Relaxed structures: Ga2NAs

In Ga2NAs, every Ga atom was replaced by Al or In. Each began in the structure of Ga2NAs, and the atoms and the lattice relaxed within its symmetry.

Al2NAs (Cm), relaxed in r2SCAN (VASP) (doubtful: the result may have an error that comes from the set-up or the analysis):
{"group": "Cm", "cell": {"a": 13.21, "b": 3.534, "c": 8.386, "beta": 105.39}, "sites": [["Al", "2a", 0.0349, 0, 0.6381], ["Al", "2a", 0.1162, 0, 0.2166], ["Al", "2a", 0.2184, 0.5, 0.8767], ["Al", "2a", 0.3036, 0.5, 0.575], ["Al", "2a", 0.3926, 0, 0.3356], ["Al", "2a", 0.4347, 0, 0.8594], ["As", "2a", 0.0017, 0.5, 0.153], ["As", "2a", 0.1828, 0, 0.5114], ["As", "2a", 0.2453, 0, 0.0737], ["N", "2a", 0.0528, 0.5, 0.7512], ["N", "2a", 0.3576, 0.5, 0.8034], ["N", "2a", 0.4073, 0.5, 0.458]]}

Al2NAs (Cm), relaxed in PBEsol (VASP) (doubtful: the result may have an error that comes from the set-up or the analysis):
{"group": "Cm", "cell": {"a": 13.217, "b": 3.525, "c": 8.397, "beta": 105.45}, "sites": [["Al", "2a", 0.0333, 0, 0.6406], ["Al", "2a", 0.1192, 0, 0.2157], ["Al", "2a", 0.2163, 0.5, 0.8696], ["Al", "2a", 0.3035, 0.5, 0.575], ["Al", "2a", 0.393, 0, 0.3383], ["Al", "2a", 0.4336, 0, 0.8603], ["As", "2a", 0.0021, 0.5, 0.1548], ["As", "2a", 0.1813, 0, 0.5134], ["As", "2a", 0.2481, 0, 0.071], ["N", "2a", 0.052, 0.5, 0.752], ["N", "2a", 0.3586, 0.5, 0.8036], ["N", "2a", 0.407, 0.5, 0.4578]]}

In2NAs (Cm), relaxed in r2SCAN (VASP) (doubtful: the result may have an error that comes from the set-up or the analysis):
{"group": "Cm", "cell": {"a": 14.531, "b": 3.899, "c": 9.374, "beta": 105.36}, "sites": [["As", "2a", 0.0021, 0.5, 0.1493], ["As", "2a", 0.1787, 0, 0.4985], ["As", "2a", 0.2488, 0, 0.0822], ["In", "2a", 0.0414, 0, 0.6356], ["In", "2a", 0.116, 0, 0.2119], ["In", "2a", 0.2178, 0.5, 0.8916], ["In", "2a", 0.2956, 0.5, 0.5687], ["In", "2a", 0.3956, 0, 0.3306], ["In", "2a", 0.4334, 0, 0.8636], ["N", "2a", 0.0584, 0.5, 0.759], ["N", "2a", 0.352, 0.5, 0.8058], ["N", "2a", 0.4081, 0.5, 0.4552]]}

In2NAs (Cm), relaxed in PBEsol (VASP) (doubtful: the result may have an error that comes from the set-up or the analysis):
{"group": "Cm", "cell": {"a": 14.453, "b": 3.859, "c": 9.403, "beta": 105.21}, "sites": [["As", "2a", 0.0005, 0.5, 0.1482], ["As", "2a", 0.1764, 0, 0.494], ["As", "2a", 0.2529, 0, 0.0835], ["In", "2a", 0.0419, 0, 0.637], ["In", "2a", 0.1175, 0, 0.2082], ["In", "2a", 0.2168, 0.5, 0.8905], ["In", "2a", 0.2949, 0.5, 0.569], ["In", "2a", 0.3971, 0, 0.3352], ["In", "2a", 0.4322, 0, 0.8631], ["N", "2a", 0.0585, 0.5, 0.7609], ["N", "2a", 0.3505, 0.5, 0.8046], ["N", "2a", 0.4088, 0.5, 0.4578]]}

Al2NAs (Cm), held on the lattice of Ga2NAs, relaxed in r2SCAN (VASP) (doubtful: the result may have an error that comes from the set-up or the analysis):
{"group": "Cm", "cell": {"a": 13.388, "b": 3.59, "c": 8.581, "beta": 105.7}, "sites": [["Al", "2a", 0.0358, 0, 0.6366], ["Al", "2a", 0.1145, 0, 0.2168], ["Al", "2a", 0.2216, 0.5, 0.882], ["Al", "2a", 0.3037, 0.5, 0.5754], ["Al", "2a", 0.3932, 0, 0.336], ["Al", "2a", 0.4356, 0, 0.8578], ["As", "2a", 0.0007, 0.5, 0.1517], ["As", "2a", 0.1834, 0, 0.5088], ["As", "2a", 0.2436, 0, 0.0753], ["N", "2a", 0.0521, 0.5, 0.7498], ["N", "2a", 0.3564, 0.5, 0.8021], ["N", "2a", 0.4075, 0.5, 0.4597]]}

Al2NAs (Cm), held on the lattice of Ga2NAs, relaxed in PBEsol (VASP) (doubtful: the result may have an error that comes from the set-up or the analysis):
{"group": "Cm", "cell": {"a": 13.354, "b": 3.561, "c": 8.614, "beta": 105.64}, "sites": [["Al", "2a", 0.0353, 0, 0.639], ["Al", "2a", 0.117, 0, 0.2157], ["Al", "2a", 0.2182, 0.5, 0.8752], ["Al", "2a", 0.3039, 0.5, 0.5759], ["Al", "2a", 0.3938, 0, 0.3394], ["Al", "2a", 0.4342, 0, 0.8585], ["As", "2a", 0.1819, 0, 0.5089], ["As", "2a", 0.2463, 0, 0.0735], ["As", "2a", 0.5, 0, 0.1523], ["N", "2a", 0.0526, 0.5, 0.7514], ["N", "2a", 0.357, 0.5, 0.8019], ["N", "2a", 0.4079, 0.5, 0.4604]]}
